Crystal record: HfNbW2Si4 (Pmm2)

This crystal was modelled from HfTiMo2Si4 (Pmm2; itself made from TiSi by substitution) by replacing Mo by W, then replacing Ti by Nb.

Method
r2SCAN: meta-GGA DFT (VASP), gave the structure
PET-OMat-S: machine-learned potential, relaxed for itself

Computing times, on virtual CPUs of a shared server
Method | k-points | One run
r2SCAN (VASP) | 12×5×7 | not given
r2SCAN (GPAW) | 12×5×7 | 2.6 min on 8 CPUs
SCAN (GPAW) | 12×5×7 | 2.9 min on 8 CPUs
PET-OMat-S | n/a | under 1 s on 1 CPU
One run is the wall time to compute the 8-atom cell from scratch, at fixed geometry with those k-points, plus any analysis of its bands, orbitals and charges, which differs between methods.

The density of states is a broadened average over interpolated bands, and can be 20% or more from the value at the Fermi level itself.

Structure
The crystal is orthorhombic (Pmm2). Its primitive cell in POSCAR format:
HfNbW2Si4
1.0
3.0809 0 0
0 7.7291 0
0 0 5.3089
Si Nb W Hf
4 1 2 1
Direct
0 0.7669 0.6366
0 0.2331 0.6366
0.5 0.2382 0.13
0.5 0.7618 0.13
0 0.5 0.9681
0.5 0 0.4668
0 0 0.9687
0.5 0.5 0.4692

Stability
At 0 K, PET-OMat-S finds a vibration that is very soft or unstable.

Properties
Method | Formation energy (eV/atom) | Volume per atom (Å³) | Bulk modulus (GPa) | Density of states at E_F (states/eV per atom)
r2SCAN | −0.172 | 15.80 | n/a | 0.40
PET-OMat-S | −0.211 | 16.07 | 171 | n/a

It has no band gap in r2SCAN, and the states at the Fermi level are mainly W d and Nb d.